Relaxed structures: HfB12

The amount of C in HfB12 was varied, by putting it in place of one B atom in cells of 52 and 13 atoms. In each cell the atoms and the lattice relaxed.

HfB12 (Fm-3m), relaxed in optB86b-vdW (VASP):
{"group": "Fm-3m", "cell": {"a": 7.379}, "sites": [["B", "48i", 0, 0.1699, 0.3301], ["Hf", "4a", 0, 0, 0]]}

HfB12 (Fm-3m), relaxed in r2SCAN+SOC (our DFT code):
{"group": "Fm-3m", "cell": {"a": 7.372}, "sites": [["B", "48i", 0, 0.1698, 0.3302], ["Hf", "4a", 0, 0, 0]]}

C substituting for B in HfB12 (Fm-3m), 2.08% C, relaxed in r2SCAN (our DFT code):
{"group": "Amm2", "cell": {"a": 7.269, "b": 10.605, "c": 10.397}, "sites": [["B", "2b", 0.5, 0, 0.1694], ["B", "2b", 0.5, 0, 0.6676], ["B", "2b", 0.5, 0, 0.8312], ["B", "4d", 0, 0.0795, 0.7529], ["B", "4d", 0, 0.083, 0.2796], ["B", "4d", 0, 0.2345, 0.4118], ["B", "4d", 0, 0.2406, 0.573], ["B", "4e", 0.5, 0.1621, 0.0214], ["B", "4e", 0.5, 0.1785, 0.5114], ["B", "8f", 0.1433, 0.1604, 0.16], ["B", "8f", 0.1692, 0.1652, 0.665], ["B", "8f", 0.172, 0.1641, 0.8355], ["B", "8f", 0.1904, 0.1713, 0.3275], ["B", "8f", 0.3133, 0.0812, 0.0867], ["B", "8f", 0.3271, 0.0831, 0.5805], ["B", "8f", 0.3332, 0.084, 0.9176], ["B", "8f", 0.3653, 0.0992, 0.4036], ["C", "2b", 0.5, 0, 0.3259], ["Hf", "2a", 0, 0, 0.5216], ["Hf", "2a", 0, 0, 0.9798], ["Hf", "4e", 0.5, 0.218, 0.7495]]}

C substituting for B in HfB12 (Fm-3m), 2.08% C, relaxed in PBEsol (our DFT code):
{"group": "Amm2", "cell": {"a": 7.255, "b": 10.553, "c": 10.356}, "sites": [["B", "2b", 0.5, 0, 0.1697], ["B", "2b", 0.5, 0, 0.6675], ["B", "2b", 0.5, 0, 0.831], ["B", "4d", 0, 0.0797, 0.7524], ["B", "4d", 0, 0.0828, 0.279], ["B", "4d", 0, 0.2342, 0.4115], ["B", "4d", 0, 0.2402, 0.5729], ["B", "4e", 0.5, 0.1625, 0.0202], ["B", "4e", 0.5, 0.178, 0.5114], ["B", "8f", 0.143, 0.1602, 0.1599], ["B", "8f", 0.1697, 0.1658, 0.6653], ["B", "8f", 0.1715, 0.1641, 0.8357], ["B", "8f", 0.1903, 0.1711, 0.3274], ["B", "8f", 0.3142, 0.0815, 0.0869], ["B", "8f", 0.3272, 0.0832, 0.5804], ["B", "8f", 0.3333, 0.0841, 0.9178], ["B", "8f", 0.3635, 0.0976, 0.4043], ["C", "2b", 0.5, 0, 0.3257], ["Hf", "2a", 0, 0, 0.5191], ["Hf", "2a", 0, 0, 0.982], ["Hf", "4e", 0.5, 0.2204, 0.7497]]}

C substituting for B in HfB12 (Fm-3m), 2.08% C, relaxed in r2SCAN+SOC (our DFT code):
{"group": "Amm2", "cell": {"a": 7.268, "b": 10.606, "c": 10.397}, "sites": [["B", "2b", 0.5, 0, 0.1695], ["B", "2b", 0.5, 0, 0.6676], ["B", "2b", 0.5, 0, 0.8312], ["B", "4d", 0, 0.0795, 0.753], ["B", "4d", 0, 0.0831, 0.2799], ["B", "4d", 0, 0.2343, 0.4117], ["B", "4d", 0, 0.2405, 0.573], ["B", "4e", 0.5, 0.162, 0.0215], ["B", "4e", 0.5, 0.1785, 0.5114], ["B", "8f", 0.1431, 0.1604, 0.1599], ["B", "8f", 0.1692, 0.1652, 0.665], ["B", "8f", 0.1721, 0.164, 0.8355], ["B", "8f", 0.1906, 0.1714, 0.3274], ["B", "8f", 0.3132, 0.0811, 0.0867], ["B", "8f", 0.327, 0.0831, 0.5804], ["B", "8f", 0.3332, 0.084, 0.9176], ["B", "8f", 0.3654, 0.0993, 0.4035], ["C", "2b", 0.5, 0, 0.3259], ["Hf", "2a", 0, 0, 0.5215], ["Hf", "2a", 0, 0, 0.9798], ["Hf", "4e", 0.5, 0.2178, 0.7495]]}

C substituting for B in HfB12 (Fm-3m), 2.08% C, relaxed in HSE06 (our DFT code):
{"group": "Amm2", "cell": {"a": 7.256, "b": 10.568, "c": 10.368}, "sites": [["B", "2b", 0.5, 0, 0.1698], ["B", "2b", 0.5, 0, 0.6678], ["B", "2b", 0.5, 0, 0.8313], ["B", "4d", 0, 0.0795, 0.7527], ["B", "4d", 0, 0.0829, 0.2785], ["B", "4d", 0, 0.235, 0.412], ["B", "4d", 0, 0.2406, 0.5733], ["B", "4e", 0.5, 0.1622, 0.0207], ["B", "4e", 0.5, 0.1783, 0.511], ["B", "8f", 0.144, 0.1606, 0.1601], ["B", "8f", 0.1693, 0.1654, 0.6651], ["B", "8f", 0.1717, 0.164, 0.8357], ["B", "8f", 0.1898, 0.1711, 0.3276], ["B", "8f", 0.314, 0.0812, 0.0867], ["B", "8f", 0.3274, 0.0832, 0.5806], ["B", "8f", 0.3333, 0.0841, 0.9177], ["B", "8f", 0.3645, 0.0984, 0.4038], ["C", "2b", 0.5, 0, 0.326], ["Hf", "2a", 0, 0, 0.519], ["Hf", "2a", 0, 0, 0.9814], ["Hf", "4e", 0.5, 0.2201, 0.7496]]}

C substituting for B in HfB12 (Fm-3m), 8.33% C, relaxed in r2SCAN (our DFT code):
{"group": "Imm2", "cell": {"a": 5.335, "b": 7.184, "c": 5.125}, "sites": [["B", "2b", 0, 0.5, 0.3494], ["B", "4c", 0.1555, 0, 0.5214], ["B", "8e", 0.1667, 0.3237, 0.1689], ["B", "8e", 0.1797, 0.3469, 0.8216], ["C", "2b", 0, 0.5, 0.6599], ["Hf", "2a", 0, 0, 0.9858]]}

C substituting for B in HfB12 (Fm-3m), 8.33% C, relaxed in PBEsol (our DFT code):
{"group": "Imm2", "cell": {"a": 5.304, "b": 7.179, "c": 5.106}, "sites": [["B", "2b", 0, 0.5, 0.3492], ["B", "4c", 0.1559, 0, 0.5202], ["B", "8e", 0.1667, 0.3243, 0.169], ["B", "8e", 0.1778, 0.3457, 0.8217], ["C", "2b", 0, 0.5, 0.6598], ["Hf", "2a", 0, 0, 0.9877]]}

C substituting for B in HfB12 (Fm-3m), 8.33% C, relaxed in optB86b-vdW (VASP):
{"group": "Imm2", "cell": {"a": 5.328, "b": 7.208, "c": 5.127}, "sites": [["B", "2b", 0, 0.5, 0.3499], ["B", "4c", 0.1554, 0, 0.5194], ["B", "8e", 0.167, 0.3244, 0.1692], ["B", "8e", 0.1786, 0.3451, 0.8216], ["C", "2b", 0, 0.5, 0.6602], ["Hf", "2a", 0, 0, 0.9876]]}

C substituting for B in HfB12 (Fm-3m), 8.33% C, relaxed in r2SCAN+SOC (our DFT code):
{"group": "Imm2", "cell": {"a": 5.342, "b": 7.174, "c": 5.126}, "sites": [["B", "2b", 0, 0.5, 0.3493], ["B", "4c", 0.1554, 0, 0.5222], ["B", "8e", 0.1664, 0.3233, 0.1687], ["B", "8e", 0.1803, 0.3477, 0.8214], ["C", "2b", 0, 0.5, 0.6598], ["Hf", "2a", 0, 0, 0.986]]}

C substituting for B in HfB12 (Fm-3m), 8.33% C, relaxed in HSE06 (our DFT code) (doubtful: this method may have relaxed the cell to another structure than the given one):
{"group": "Imm2", "cell": {"a": 5.5, "b": 7.025, "c": 5.105}, "sites": [["B", "2b", 0, 0.5, 0.3459], ["B", "4c", 0.1558, 0, 0.54], ["B", "8e", 0.1612, 0.3164, 0.1635], ["B", "8e", 0.1951, 0.3623, 0.8178], ["C", "2b", 0, 0.5, 0.6623], ["Hf", "2a", 0, 0, 0.9866]]}
